Hf2GeSiO8 (I-4)

This crystal was derived from Zr2GeSiO8 (I-4; itself made from ZrSiO4 by substitution) by replacing Zr by Hf.

PBEsol: plane-wave DFT (VASP), gave the structure
B3LYP: hybrid DFT (our DFT code), at the PBEsol geometry
SevenNet-l3i5+D3(BJ): machine-learned potential, relaxed for itself

Computing times, on virtual CPUs of a shared Intel Xeon (Granite Rapids) server
Method | k-points | One run
PBEsol (VASP) | 7×7×7 | not given
r2SCAN+D3(BJ) (our DFT code) | 7×7×7 | 75 s on 1 CPU
B3LYP (our DFT code) | 4×4×4 | 2.2 min on 2 CPUs
SevenNet-l3i5+D3(BJ) | n/a | 1.4 s on 1 CPU
One run is the wall time to compute the 12-atom cell from scratch, at fixed geometry with those k-points, plus any analysis of its bands, orbitals and charges, which differs between methods.

The B3LYP k-mesh misses a band edge, which was reached by a step of 0.14 eV along the PBEsol bands. In PBEsol, the conduction edge lies off the points of symmetry and was only roughly located, which at times puts the electron mass 10% or more off.

The crystal is tetragonal (I-4). Its primitive cell in extended XYZ format, in Å:
12
Lattice="-2.3895 2.3895 5.2031 2.3895 -2.3895 5.2031 2.3895 2.3895 -5.2031" pbc="T T T"
O 1.324 3.198 1.747
O 1.592 -1.179 4.377
O 0.797 3.568 -0.826
O 1.065 -0.808 6.95
O 1.211 0.797 0.826
O 1.581 1.324 -1.747
O 0.808 1.065 3.456
O 1.179 1.592 6.029
Si 0 0 0
Ge 0 2.389 2.602
Hf 0 0 5.203
Hf 2.389 0 2.602

Hf has 8 O at 2.09 to 2.28 Å; Si has 4 O at 1.67 Å; Ge has 4 O at 1.77 Å.

Property | Method and value
Band gap (eV) | PBEsol gives 4.52, B3LYP gives 6.74
Formation energy (eV/atom) | PBEsol gives −3.003, SevenNet-l3i5+D3(BJ) gives −2.944
Volume per atom (Å³) | PBEsol gives 9.90, SevenNet-l3i5+D3(BJ) gives 10.06
Bulk modulus (GPa) | SevenNet-l3i5+D3(BJ) gives 235
Harmonic-mean electron mass (m_e) | PBEsol gives 1.224

In PBEsol the gap is indirect; the valence edge is mainly O p.

At 0 K, SevenNet-l3i5+D3(BJ) finds no imaginary vibration at the zone centre.